Relaxed structures: SnCl2

In SnCl2, every Cl atom was replaced by Br or I. Each began in the structure of SnCl2, and the atoms and the lattice relaxed within its symmetry.

SnCl2 (Pnma), relaxed in r2SCAN+rVV10 (VASP):
{"group": "Pnma", "cell": {"a": 7.779, "b": 4.313, "c": 9.252}, "sites": [["Cl", "4c", 0.0218, 0.25, 0.6527], ["Cl", "4c", 0.1431, 0.25, 0.078], ["Sn", "4c", 0.2309, 0.25, 0.4275]]}

SnBr2 (Pnma), relaxed in rev-vdW-DF2 (VASP):
{"group": "Pnma", "cell": {"a": 8.215, "b": 4.544, "c": 9.794}, "sites": [["Br", "4c", 0.0167, 0.25, 0.6575], ["Br", "4c", 0.1419, 0.25, 0.0841], ["Sn", "4c", 0.228, 0.25, 0.4277]]}

SnBr2 (Pnma), relaxed in r2SCAN+rVV10 (VASP):
{"group": "Pnma", "cell": {"a": 8.376, "b": 4.449, "c": 9.867}, "sites": [["Br", "4c", 0.0186, 0.25, 0.655], ["Br", "4c", 0.1429, 0.25, 0.0827], ["Sn", "4c", 0.2244, 0.25, 0.4341]]}

SnI2 (Pnma), relaxed in rev-vdW-DF2 (VASP):
{"group": "Pnma", "cell": {"a": 10.5, "b": 4.489, "c": 10.089}, "sites": [["I", "4c", 0.0311, 0.25, 0.6726], ["I", "4c", 0.1599, 0.25, 0.0569], ["Sn", "4c", 0.1821, 0.25, 0.4189]]}

SnI2 (Pnma), relaxed in r2SCAN+rVV10 (VASP):
{"group": "Pnma", "cell": {"a": 10.505, "b": 4.464, "c": 10.199}, "sites": [["I", "4c", 0.0308, 0.25, 0.6699], ["I", "4c", 0.1601, 0.25, 0.0566], ["Sn", "4c", 0.1831, 0.25, 0.4251]]}

SnBr2 (Pnma), held on the lattice of SnCl2, relaxed in rev-vdW-DF2 (VASP):
{"group": "Pnma", "cell": {"a": 7.707, "b": 4.385, "c": 9.189}, "sites": [["Br", "4c", 0.0275, 0.25, 0.6676], ["Br", "4c", 0.1418, 0.25, 0.0747], ["Sn", "4c", 0.2355, 0.25, 0.3971]]}

SnBr2 (Pnma), held on the lattice of SnCl2, relaxed in r2SCAN+rVV10 (VASP):
{"group": "Pnma", "cell": {"a": 7.779, "b": 4.312, "c": 9.253}, "sites": [["Br", "4c", 0.0262, 0.25, 0.6639], ["Br", "4c", 0.141, 0.25, 0.0774], ["Sn", "4c", 0.2337, 0.25, 0.4042]]}
